Relaxed structures: BaSc2HfO6

One point defect at a time was put into BaSc2HfO6: Sc vacancy; Sc-on-Ba antisite. The perfect cell has 40 atoms. Its lattice was held, and the atoms relaxed.

A neutral Sc vacancy in BaSc2HfO6 (Pmc21), 40-atom cell, spin-polarized, relaxed in r2SCAN:
39
Lattice="0 5.4162 5.6685 0 -5.4162 5.6685 8.2184 0 0" pbc="T T T"
O 6.147 -0.522 0.893
O 2.1 -0.538 0.98
O 4.107 -0.545 2.503
Sc 6.108 -1.222 2.837
Ba 0.073 1.512 2.752
Sc 2.11 -1.261 2.909
O 8.214 -1.53 2.953
Hf 4.068 1.414 3.296
O 2.066 0.526 3.825
O 6.157 0.564 3.771
O 2.784 -2.406 4.621
O 5.361 -2.389 4.582
O 5.372 3.004 4.596
O 2.894 2.9 4.799
O 4.073 -4.915 5.264
O 4.107 0.495 5.278
Ba 0.123 3.999 5.463
Sc 6.105 -4.153 5.696
O 0.026 -3.957 5.687
Ba 8.132 -1.328 5.659
Sc 2.234 1.291 5.738
Sc 6.007 1.31 5.699
Sc 2.183 -4.124 5.814
O 8.201 1.42 5.818
Hf 4.071 3.97 6.148
Hf 4.071 -1.52 6.16
O 2.154 -0.637 6.62
O 5.964 -0.502 6.674
O 2.922 -3.135 7.369
O 5.401 -2.981 7.386
O 5.319 2.489 7.372
O 2.751 2.384 7.536
O 4.106 -0.319 7.957
Ba 0.191 1.165 8.461
O 7.886 -1.433 8.552
Sc 5.964 -1.268 8.629
Hf 4.164 1.586 8.976
O 6.086 0.646 9.397
O 2.399 0.466 9.506

A neutral Sc vacancy in BaSc2HfO6 (Pmc21), 40-atom cell, spin-polarized, relaxed in PBEsol:
39
Lattice="0 5.3859 5.6367 0 -5.3859 5.6367 8.1746 0 0" pbc="T T T"
O 6.109 -0.515 0.897
O 2.091 -0.545 0.969
O 4.084 -0.533 2.493
Ba 0.042 1.485 2.742
Sc 6.068 -1.245 2.847
O 8.169 -1.519 2.93
Sc 2.103 -1.257 2.902
Hf 4.045 1.438 3.295
O 2.058 0.559 3.765
O 6.119 0.553 3.765
O 2.762 -2.413 4.566
O 5.316 -2.38 4.559
O 5.337 2.977 4.569
O 2.907 2.864 4.744
O 4.072 -4.901 5.246
O 4.091 0.479 5.237
Ba 0.109 3.991 5.453
Ba 8.12 -1.336 5.63
Sc 6.068 -4.104 5.663
O 0.026 -3.948 5.669
Sc 2.189 1.251 5.711
Sc 5.999 1.295 5.692
Sc 2.166 -4.104 5.763
O 8.147 1.429 5.77
Hf 4.052 3.93 6.136
Hf 3.989 -1.466 6.15
O 2.107 -0.589 6.514
O 5.968 -0.518 6.619
O 2.908 -3.079 7.31
O 5.295 2.474 7.328
O 5.35 -2.971 7.372
O 2.745 2.388 7.467
O 4.123 -0.303 7.924
Ba 0.237 1.124 8.413
O 7.854 -1.441 8.517
Sc 5.928 -1.245 8.579
Hf 4.123 1.556 8.929
O 6.092 0.655 9.348
O 2.366 0.469 9.474

A neutral Sc-on-Ba antisite in BaSc2HfO6 (Pmc21), 40-atom cell, relaxed in r2SCAN:
40
Lattice="0 5.4162 5.6685 0 -5.4162 5.6685 8.2184 0 0" pbc="T T T"
O 2.192 -0.632 0.912
O 6.027 -0.632 0.912
O 4.109 -0.453 2.546
O 0 -1.283 2.917
Sc 2.158 -1.18 2.884
Sc 6.061 -1.18 2.884
Sc 0 1.311 2.885
Hf 4.109 1.53 3.244
O 1.897 0.73 3.606
O 6.321 0.73 3.606
O 2.814 -2.444 4.56
O 5.405 -2.444 4.56
O 2.867 2.99 4.561
O 5.352 2.99 4.561
O 4.109 0.505 5.187
O 4.109 -4.859 5.26
Ba 0 4.133 5.499
Sc 2.154 1.276 5.637
Sc 6.065 1.276 5.637
O 0 1.461 5.642
Ba 0 -1.508 5.668
Sc 2.19 -4.194 5.805
Sc 6.028 -4.194 5.805
Hf 4.109 -1.417 6.135
Hf 4.109 3.981 6.12
O 0 -4.057 6.443
O 2.108 -0.525 6.6
O 6.111 -0.525 6.6
O 2.884 -2.93 7.384
O 5.335 -2.93 7.384
O 2.804 2.378 7.469
O 5.414 2.378 7.469
O 4.109 -0.437 8.225
Ba 0 1.517 8.262
O 0 -1.997 8.564
Sc 2.161 -1.284 8.571
Sc 6.058 -1.284 8.571
Hf 4.109 1.546 8.944
O 1.778 0.411 9.61
O 6.441 0.411 9.61

A neutral Sc-on-Ba antisite in BaSc2HfO6 (Pmc21), 40-atom cell, relaxed in PBEsol:
40
Lattice="0 5.3859 5.6367 0 -5.3859 5.6367 8.1746 0 0" pbc="T T T"
O 2.165 -0.637 0.905
O 6.009 -0.637 0.905
O 4.087 -0.457 2.527
O 0 -1.284 2.915
Sc 2.142 -1.175 2.872
Sc 6.032 -1.175 2.872
Sc 0 1.312 2.869
Hf 4.087 1.524 3.229
O 1.888 0.735 3.578
O 6.286 0.735 3.578
O 2.8 -2.433 4.533
O 5.375 -2.433 4.533
O 2.852 2.974 4.534
O 5.323 2.974 4.534
O 4.087 -4.837 5.238
O 4.087 0.501 5.157
Ba 0 4.115 5.46
Ba 0 -1.506 5.647
Sc 2.14 1.271 5.605
Sc 6.034 1.271 5.605
O 0 1.458 5.611
Sc 2.179 -4.173 5.778
Sc 5.996 -4.173 5.778
Hf 4.087 -1.415 6.101
Hf 4.087 3.942 6.101
O 0 -4.035 6.411
O 2.088 -0.525 6.56
O 6.086 -0.525 6.56
O 2.868 -2.909 7.337
O 5.307 -2.909 7.337
O 2.788 2.368 7.421
O 5.386 2.368 7.421
O 4.087 -0.438 8.177
Ba 0 1.512 8.212
O 0 -1.981 8.515
Sc 2.15 -1.275 8.523
Sc 6.024 -1.275 8.523
Hf 4.087 1.538 8.903
O 1.768 0.419 9.552
O 6.407 0.419 9.552
